Relaxed structures: PtPd2

A uniaxial stress strained PtPd2 along [100]. Positive strain is tensile. Indices refer to the conventional cell of the ordered crystal (I4/mmm). On the cubic axes of the simpler crystal in which Pd and Pt aren't told apart, [100] is of the type <110>. The atoms and the rest of the lattice relaxed, so that the only stress is the imposed one.

PtPd2 (I4/mmm), -2% uniaxial strain along [100], relaxed in PBE (VASP):
{"group": "Immm", "cell": {"a": 2.732, "b": 2.79, "c": 12.031}, "sites": [["Pd", "4i", 0, 0, 0.1667], ["Pt", "2c", 0, 0, 0.5]]}

PtPd2 (I4/mmm), -1% uniaxial strain along [100], relaxed in PBE (VASP):
{"group": "Immm", "cell": {"a": 2.76, "b": 2.79, "c": 11.946}, "sites": [["Pd", "4i", 0, 0, 0.1667], ["Pt", "2c", 0, 0, 0.5]]}

PtPd2 (I4/mmm), +1% uniaxial strain along [100], relaxed in PBE (VASP):
{"group": "Immm", "cell": {"a": 2.788, "b": 2.816, "c": 11.778}, "sites": [["Pd", "4i", 0, 0, 0.1667], ["Pt", "2c", 0, 0, 0.5]]}

PtPd2 (I4/mmm), +2% uniaxial strain along [100], relaxed in PBE (VASP):
{"group": "Immm", "cell": {"a": 2.787, "b": 2.844, "c": 11.686}, "sites": [["Pd", "4i", 0, 0, 0.1667], ["Pt", "2c", 0, 0, 0.5]]}

PtPd2 (I4/mmm), +2% uniaxial strain along [100], other dimensions held, relaxed in PBE (VASP):
{"group": "Immm", "cell": {"a": 2.788, "b": 2.844, "c": 11.863}, "sites": [["Pd", "4i", 0, 0, 0.1665], ["Pt", "2c", 0, 0, 0.5]]}
